Relaxed structures: WMo2Te6

In WMo2Te6, every W atom was replaced by Nb or Ta. Each began in the structure of WMo2Te6, and the atoms and the lattice relaxed within its symmetry.

WMo2Te6 (P-6m2), relaxed in r2SCAN+rVV10 (VASP):
{"group": "P-6m2", "cell": {"a": 3.544, "c": 22.046}, "sites": [["Mo", "2h", "1/3", "2/3", 0.3225], ["Te", "2g", 0, 0, 0.2409], ["Te", "2g", 0, 0, 0.404], ["Te", "2h", "1/3", "2/3", 0.0817], ["W", "1a", 0, 0, 0]]}

WMo2Te6 (P-6m2), relaxed in rev-vdW-DF2 (VASP):
{"group": "P-6m2", "cell": {"a": 3.533, "c": 21.864}, "sites": [["Mo", "2h", "1/3", "2/3", 0.322], ["Te", "2g", 0, 0, 0.2389], ["Te", "2g", 0, 0, 0.405], ["Te", "2h", "1/3", "2/3", 0.0834], ["W", "1a", 0, 0, 0]]}

WMo2Te6 (P-6m2), relaxed in vdW-DF3-opt1 (Quantum ESPRESSO):
{"group": "P-6m2", "cell": {"a": 3.533, "c": 21.795}, "sites": [["Mo", "2h", "1/3", "2/3", 0.3215], ["Te", "2g", 0, 0, 0.2382], ["Te", "2g", 0, 0, 0.4046], ["Te", "2h", "1/3", "2/3", 0.0836], ["W", "1a", 0, 0, 0]]}

NbMo2Te6 (P-6m2), relaxed in r2SCAN+rVV10 (VASP) (doubtful: two programs disagree under rev-vdW-DF2):
{"group": "P-6m2", "cell": {"a": 3.591, "c": 21.893}, "sites": [["Mo", "2h", "1/3", "2/3", 0.3222], ["Nb", "1a", 0, 0, 0], ["Te", "2g", 0, 0, 0.2409], ["Te", "2g", 0, 0, 0.4035], ["Te", "2h", "1/3", "2/3", 0.0849]]}

NbMo2Te6 (P-6m2), relaxed in rev-vdW-DF2 (VASP) (doubtful: two programs disagree under rev-vdW-DF2):
{"group": "P-6m2", "cell": {"a": 3.576, "c": 21.652}, "sites": [["Mo", "2h", "1/3", "2/3", 0.3211], ["Nb", "1a", 0, 0, 0], ["Te", "2g", 0, 0, 0.2381], ["Te", "2g", 0, 0, 0.4042], ["Te", "2h", "1/3", "2/3", 0.0866]]}

NbMo2Te6 (P-6m2), relaxed in vdW-DF3-opt1 (Quantum ESPRESSO):
{"group": "P-6m2", "cell": {"a": 3.576, "c": 21.587}, "sites": [["Mo", "2h", "1/3", "2/3", 0.3204], ["Nb", "1a", 0, 0, 0], ["Te", "2g", 0, 0, 0.2372], ["Te", "2g", 0, 0, 0.4037], ["Te", "2h", "1/3", "2/3", 0.0867]]}

TaMo2Te6 (P-6m2), relaxed in rev-vdW-DF2 (VASP):
{"group": "P-6m2", "cell": {"a": 3.579, "c": 21.724}, "sites": [["Mo", "2h", "1/3", "2/3", 0.3217], ["Ta", "1a", 0, 0, 0], ["Te", "2g", 0, 0, 0.2389], ["Te", "2g", 0, 0, 0.4045], ["Te", "2h", "1/3", "2/3", 0.0862]]}

TaMo2Te6 (P-6m2), relaxed in vdW-DF3-opt1 (Quantum ESPRESSO):
{"group": "P-6m2", "cell": {"a": 3.577, "c": 21.644}, "sites": [["Mo", "2h", "1/3", "2/3", 0.321], ["Ta", "1a", 0, 0, 0], ["Te", "2g", 0, 0, 0.238], ["Te", "2g", 0, 0, 0.404], ["Te", "2h", "1/3", "2/3", 0.0861]]}
